Crystal record: VCoCd (P4/nmm)

This crystal was derived from VCoZn (P4/nmm) by replacing Zn by Cd.

How was it computed?
r2SCAN: meta-GGA DFT (VASP), gave the structure
HSE06: hybrid DFT (VASP), at the r2SCAN geometry
PBEsol: plane-wave DFT (GPAW), relaxed for itself
MACE-MPA-0: machine-learned potential, relaxed for itself

Computing times, on virtual CPUs of a shared Intel Xeon server
Method | k-points | One run
r2SCAN (VASP) | 13×13×4 | not given
r2SCAN (GPAW) | 13×13×4 | 2.1 min on 8 CPUs
PBEsol (GPAW) | 13×13×4 | 82 s on 4 CPUs
r2SCAN-L (VASP) | 13×13×4 | not given
SCAN (VASP) | 13×13×4 | not given
HSE06 (VASP) | 10×10×4 | not given
MACE-MPA-0 | n/a | under 1 s on 1 CPU
PBEsol+DMFT (w2dynamics) | 16×16×4 | not given
One run is the wall time to compute the 6-atom cell from scratch, at fixed geometry with those k-points, plus any analysis of its bands, orbitals and charges, which differs between methods. HSE06 (VASP) takes its exact exchange from every second k-point along each axis. DMFT's k-points and times are for primitive cells, which can have fewer atoms, and one run covers its bands and all the iterations of its loop.

The properties listed below are for a state with no moment on Co. HSE06 tends to make a metal's bands too wide and its moments too large, so a GGA is often nearer to measurement. The density of states is a broadened average over interpolated bands, and can be 20% or more from the value at the Fermi level itself.

Where are the atoms?
The crystal is tetragonal (P4/nmm). Its primitive cell in JSON:
{"lattice_angstrom": [[2.8961, 0.0, 0.0], [0.0, 0.0, -2.8961], [0.0, 10.2986, 0.0]], "species": ["V", "V", "Co", "Co", "Cd", "Cd"], "fractional": [[0.5, 0.0, 0.0776], [0.0, 0.5, 0.9224], [0.5, 0.0, 0.8026], [0.0, 0.5, 0.1974], [0.5, 0.0, 0.3805], [0.0, 0.5, 0.6195]]}

What does the calculation predict?
Property | r2SCAN | HSE06 | PBEsol | MACE-MPA-0
Formation energy (eV/atom) | 0.013 | n/a | −0.077 | −0.051
Volume per atom (Å³) | 14.40 | n/a | 14.04 | 14.68
Bulk modulus (GPa) | n/a | n/a | n/a | 112
Density of states at E_F (states/eV per atom) | 0.72 | 0.37 | 0.74 | n/a

It has no band gap in r2SCAN, and the states at the Fermi level are mainly Co d and V d. It has none in HSE06 either. Dynamical mean-field theory (PBEsol+DMFT in w2dynamics; U = 7.3 eV and J = 0.88 eV on Co d; U = 4.9 eV and J = 0.64 eV on V d) describes the paramagnet at 600 K. Such results depend on U and J. The paramagnet is a Fermi liquid. It has a mass enhancement of 1.4 and no large unscreened d moment.

What is known of its stability?
At 0 K, MACE-MPA-0 finds no imaginary vibration in a supercell of 24 atoms.